Li6Cl2IBr3 (P1)

Li6Cl2IBr3 was derived from Li3ClI2 (Imm2) by replacing 75% of the I by Br in an ordered pattern.

The geometry is from r2SCAN (our DFT code, 500 eV cutoff). Single-point runs followed with the hybrid HSE06 (VASP).

Computing times, on virtual CPUs of a shared AMD EPYC server
Method | k-points | One run
r2SCAN (our DFT code) | 4×4×4 | 91 s on 1 CPU
CAM-B3LYP (VASP) | 2×2×2 | not given
HSE06 (VASP) | 2×2×2 | not given
One run is the wall time to compute the 12-atom cell from scratch, at fixed geometry with those k-points, plus any analysis of its bands, orbitals and charges, which differs between methods.

Spin-orbit coupling is left out of the properties listed below, though the crystal holds I. The formation energy's elemental references include the Br2 molecule and the I2 molecule.

data_Li6Cl2IBr3
_symmetry_space_group_name_H-M 'P1'
_symmetry_Int_Tables_number 1
_cell_length_a 7.094
_cell_length_b 7.1
_cell_length_c 7.137
_cell_angle_alpha 60.18
_cell_angle_beta 80.74
_cell_angle_gamma 71.09
loop_
_atom_site_label
_atom_site_fract_x
_atom_site_fract_y
_atom_site_fract_z
Li1 0.0123 0.0143 0.9975
Li2 0.5073 0.4931 0.0251
Li3 0.0548 0.6858 0.6809
Li4 0.5235 0.2125 0.681
Li5 0.5231 0.8739 0.2948
Li6 0.0296 0.3701 0.3206
Cl1 0.1508 0.6468 0.0074
Cl2 0.6508 0.1513 0.9992
Br1 0.1485 0.9896 0.3216
Br2 0.6511 0.483 0.3319
Br3 0.149 0.3154 0.6698
I1 0.6482 0.8133 0.6702

At 0 K, r2SCAN finds no imaginary vibration at the zone centre. Its r2SCAN energy of mixing from Li3ClI2 and Li3ClBr2 in the Imm2 structure is +4 meV/atom.

Property | Method and value
Band gap (eV) | r2SCAN gives 5.18, HSE06 gives 5.67
Formation energy (eV/atom) | r2SCAN gives −1.846
Volume per atom (Å³) | r2SCAN gives 24.59
Mean static permittivity | r2SCAN gives 4.8

In r2SCAN the gap is nearly direct in this ordered cell; the valence edge is mainly I p and Br p; the conduction edge is mainly Li s. CAM-B3LYP typically makes a semiconductor's gap 2.5 eV too wide. The hybrid CAM-B3LYP in the program VASP disagrees on the band gap, giving 8.47 eV.